Relaxed structures: CsAsF4

In CsAsF4, a fraction x of the Cs atoms was replaced by K. Every composition used one cell of 12 atoms with 2 of these sites, and the atoms and the lattice relaxed.

CsAsF4 (C2), relaxed in PBEsol (VASP):
{"group": "C2", "cell": {"a": 8.217, "b": 4.94, "c": 6.752, "beta": 113.22}, "sites": [["As", "2b", 0, 0.4778, 0.5], ["Cs", "2a", 0, 0.0043, 0], ["F", "4c", 0.1019, 0.5129, 0.8114], ["F", "4c", 0.1583, 0.7255, 0.4995]]}

CsAsF4 (C2), relaxed in PBEsol+D3(BJ) (GPAW):
{"group": "C2", "cell": {"a": 8.039, "b": 4.807, "c": 6.698, "beta": 113.92}, "sites": [["As", "2b", 0, 0.4727, 0.5], ["Cs", "2a", 0, 0.0055, 0], ["F", "4c", 0.099, 0.5107, 0.8146], ["F", "4c", 0.1639, 0.7296, 0.5078]]}

CsKAs2F8 (C2), relaxed in PBEsol (VASP):
{"group": "C2", "cell": {"a": 12.404, "b": 4.598, "c": 8.143, "beta": 102.51}, "sites": [["As", "4c", 0.2414, 0.4703, 0.2267], ["Cs", "2b", 0, 0.5157, 0.5], ["F", "4c", 0.0812, 0.4804, 0.1774], ["F", "4c", 0.0998, 0.0332, 0.7298], ["F", "4c", 0.2297, 0.7713, 0.0836], ["F", "4c", 0.2384, 0.707, 0.3999], ["K", "2a", 0, 0.9774, 0]]}

CsKAs2F8 (C2), relaxed in PBEsol+D3(BJ) (GPAW):
{"group": "C2", "cell": {"a": 12.245, "b": 4.437, "c": 7.988, "beta": 102.3}, "sites": [["As", "4c", 0.2407, 0.4637, 0.2285], ["Cs", "2b", 0, 0.5241, 0.5], ["F", "4c", 0.0786, 0.4681, 0.1778], ["F", "4c", 0.0997, 0.0386, 0.7314], ["F", "4c", 0.2262, 0.7716, 0.0789], ["F", "4c", 0.2357, 0.7205, 0.4001], ["K", "2a", 0, 0.9686, 0]]}

KAsF4 (C2), relaxed in r2SCAN (VASP):
{"group": "C2", "cell": {"a": 7.78, "b": 4.515, "c": 6.089, "beta": 109.55}, "sites": [["As", "2b", 0, 0.466, 0.5], ["F", "4c", 0.1272, 0.5099, 0.8309], ["F", "4c", 0.1487, 0.7409, 0.4584], ["K", "2a", 0, 0.9912, 0]]}

KAsF4 (C2), relaxed in PBEsol (VASP):
{"group": "C2", "cell": {"a": 7.716, "b": 4.537, "c": 6.223, "beta": 109.91}, "sites": [["As", "2b", 0, 0.4691, 0.5], ["F", "4c", 0.1242, 0.5047, 0.8286], ["F", "4c", 0.1523, 0.7486, 0.4642], ["K", "2a", 0, 0.983, 0]]}

KAsF4 (C2), relaxed in PBEsol+D3(BJ) (GPAW):
{"group": "C2", "cell": {"a": 7.6, "b": 4.417, "c": 6.057, "beta": 109.67}, "sites": [["As", "2b", 0, 0.4627, 0.5], ["F", "4c", 0.1261, 0.5012, 0.8357], ["F", "4c", 0.153, 0.7531, 0.4619], ["K", "2a", 0, 0.9876, 0]]}

KAsF4 (C2), relaxed in vdW-DF-C09 (SIESTA):
{"group": "C2", "cell": {"a": 7.567, "b": 4.319, "c": 6.113, "beta": 108.42}, "sites": [["As", "2b", 0, 0.4553, 0.5], ["F", "4c", 0.1279, 0.4938, 0.8356], ["F", "4c", 0.1518, 0.766, 0.4554], ["K", "2a", 0, 0.9841, 0]]}
